Orthorhombic Ba5SrZrO8 from first principles

This crystal was built from Sr6ZrO8 (Fm-3m) by replacing 83.3% of the Sr by Ba in an ordered pattern.

VASP relaxed the cell in r2SCAN, with PBE PAW potentials (O, Sr_sv, Zr_sv, Ba_sv_GW), a 520 eV cutoff, Gaussian smearing of 0.02 eV. That geometry also served for G0W0@HSE06 (VASP). A copy was also relaxed with PBEsol (VASP).

Computing times, on virtual CPUs of a shared Intel Xeon server
Method | k-points | One run
r2SCAN (VASP) | 4×4×4 | 4.2 min on 6 CPUs
PBEsol (VASP) | 4×4×4 | 6.3 min on 2 CPUs
HSE06 (VASP) | 2×2×2 | 8.9 min on 16 CPUs
G0W0@HSE06 (VASP) | 2×2×2 | 46 min on 16 CPUs
evGW0@PBEsol (VASP) | 2×2×2 | 59 min on 16 CPUs
One run is the wall time to compute the 15-atom cell from scratch, at fixed geometry with those k-points, plus any analysis of its bands, orbitals and charges, which differs between methods. Semilocal runs correct the energies, forces and stresses of HSE06 (VASP) for a coarse k-mesh, and a single run's time leaves them out.

The G0W0@HSE06 gap is rough, as its basis and k-mesh aren't fully converged.

The crystal is orthorhombic (Immm). Its primitive cell in fractional coordinates:
a, b, c = 7.647, 7.547, 7.547 Å; α, β, γ = 59.3°, 59.56°, 59.56°
O 0.2432 0.2568 0.2568
O 0.7568 0.7432 0.7432
O 0.7991 0.2009 0.2009
O 0.2009 0.7991 0.7991
O 0.1991 0.7933 0.2067
O 0.8009 0.2067 0.7933
O 0.1991 0.2067 0.7933
O 0.8009 0.7933 0.2067
Ba 0.5 0 0
Ba 0.5 0 0.5
Ba 0 0.5 0
Ba 0.5 0.5 0
Ba 0 0 0.5
Sr 0 0.5 0.5
Zr 0 0 0

Method | Band gap (eV) | Formation energy (eV/atom) | Volume per atom (Å³) | Bulk modulus (GPa)
r2SCAN | 3.07 | −3.059 | 20.29 | 82
G0W0@HSE06 | 4.47 | n/a | n/a | n/a
PBEsol | 2.65 | −2.882 | 19.74 | 83

In r2SCAN the gap is direct; the valence edge is mainly O p. The self-consistent evGW0@PBEsol in the program VASP gives a band gap of 4.37 eV. The force field rigid-ion Morse disagrees on the bulk modulus, giving 59 GPa.

At 0 K, the machine-learned potential SevenNet-l3i5 finds no imaginary vibration at the zone centre. Its r2SCAN energy of mixing from Sr6ZrO8 and Ba6ZrO8 in the Fm-3m structure is +12 meV/atom.